Relaxed structures: Fe6TeSe5

Hydrostatic pressure was applied to Fe6TeSe5. The atoms and the lattice relaxed at each pressure.

Fe6TeSe5 (R3), spin-polarized, relaxed in PBE (Quantum ESPRESSO):
{"group": "R3", "cell": {"a": 6.397, "c": 18.073}, "sites": [["Fe", "9b", 0.0013, 0.243, 0.5023], ["Fe", "9b", 0.0916, 0.4237, 0.9977], ["Se", "3a", 0, 0, 0.2267], ["Se", "3a", 0, 0, 0.6067], ["Se", "9b", 0.0032, 0.6667, 0.0833], ["Te", "3a", 0, 0, 0.9167]]}

Fe6TeSe5 (R3), spin-polarized, relaxed in r2SCAN (VASP):
{"group": "R3", "cell": {"a": 6.407, "c": 18.64}, "sites": [["Fe", "9b", 0.0011, 0.2411, 0.5022], ["Fe", "9b", 0.0933, 0.4255, 0.9978], ["Se", "3a", 0, 0, 0.2278], ["Se", "3a", 0, 0, 0.6055], ["Se", "9b", 0, 0.6698, 0.4167], ["Te", "3a", 0, 0, 0.9168]]}

Fe6TeSe5 (started in R3), at 2 GPa, spin-polarized, relaxed in PBE (Quantum ESPRESSO):
{"group": "R32", "cell": {"a": 6.325, "c": 17.887}, "sites": [["Fe", "18f", 0.0011, 0.2453, 0.5857], ["Se", "6c", 0, 0, 0.3096], ["Se", "9e", 0, 0.6673, 0.5], ["Te", "3a", 0, 0, 0]]}

Fe6TeSe5 (R3), at 2 GPa, spin-polarized, relaxed in r2SCAN (VASP):
{"group": "R3", "cell": {"a": 6.332, "c": 18.496}, "sites": [["Fe", "9b", 0.001, 0.2438, 0.5019], ["Fe", "9b", 0.0905, 0.4228, 0.9981], ["Se", "3a", 0, 0, 0.2279], ["Se", "3a", 0, 0, 0.6054], ["Se", "9b", 0, 0.6663, 0.4167], ["Te", "3a", 0, 0, 0.9166]]}

Fe6TeSe5 (started in R3), at 4 GPa, spin-polarized, relaxed in PBE (Quantum ESPRESSO):
{"group": "R32", "cell": {"a": 6.265, "c": 17.701}, "sites": [["Fe", "18f", 0.001, 0.2473, 0.5856], ["Se", "6c", 0, 0, 0.3093], ["Se", "9e", 0, 0.6652, 0.5], ["Te", "3a", 0, 0, 0]]}

Fe6TeSe5 (started in R3), at 4 GPa, spin-polarized, relaxed in r2SCAN (VASP):
{"group": "R32", "cell": {"a": 6.272, "c": 18.364}, "sites": [["Fe", "18f", 0.0011, 0.2461, 0.585], ["Se", "6c", 0, 0, 0.3114], ["Se", "9e", 0, 0.6634, 0.5], ["Te", "3a", 0, 0, 0]]}

Fe6TeSe5 (started in R3), at 8 GPa, spin-polarized, relaxed in PBE (Quantum ESPRESSO) (doubtful):
{"group": "R32", "cell": {"a": 6.176, "c": 17.304}, "sites": [["Fe", "18f", 0.0008, 0.2505, 0.5857], ["Se", "6c", 0, 0, 0.3086], ["Se", "9e", 0, 0.6624, 0.5], ["Te", "3a", 0, 0, 0]]}

Fe6TeSe5 (started in R3), at 8 GPa, spin-polarized, relaxed in r2SCAN (VASP):
{"group": "R32", "cell": {"a": 6.172, "c": 18.135}, "sites": [["Fe", "18f", 0.001, 0.2491, 0.5846], ["Se", "6c", 0, 0, 0.3116], ["Se", "9e", 0, 0.6587, 0.5], ["Te", "3a", 0, 0, 0]]}
